Relaxed structures: Sr2HfZrO6

Hydrostatic pressure was applied to Sr2HfZrO6. The atoms and the lattice relaxed at each pressure.

Sr2HfZrO6 (Amm2), at 8 GPa, relaxed in PBE (VASP):
{"group": "Amm2", "cell": {"a": 8.186, "b": 5.788, "c": 5.794}, "sites": [["Hf", "2a", 0, 0, 0.502], ["O", "4c", 0.2486, 0, 0.5127], ["O", "4d", 0, 0.2477, 0.7575], ["O", "4e", 0.5, 0.2441, 0.7636], ["Sr", "4c", 0.2488, 0, 0.9925], ["Zr", "2b", 0.5, 0, 0.5031]]}

Sr2HfZrO6 (Amm2), at 12 GPa, relaxed in PBE (VASP):
{"group": "Amm2", "cell": {"a": 8.133, "b": 5.75, "c": 5.752}, "sites": [["Hf", "2a", 0, 0, 0.5025], ["O", "4c", 0.2486, 0, 0.5102], ["O", "4d", 0, 0.2484, 0.7563], ["O", "4e", 0.5, 0.2445, 0.7627], ["Sr", "4c", 0.2489, 0, 0.9966], ["Zr", "2b", 0.5, 0, 0.5037]]}
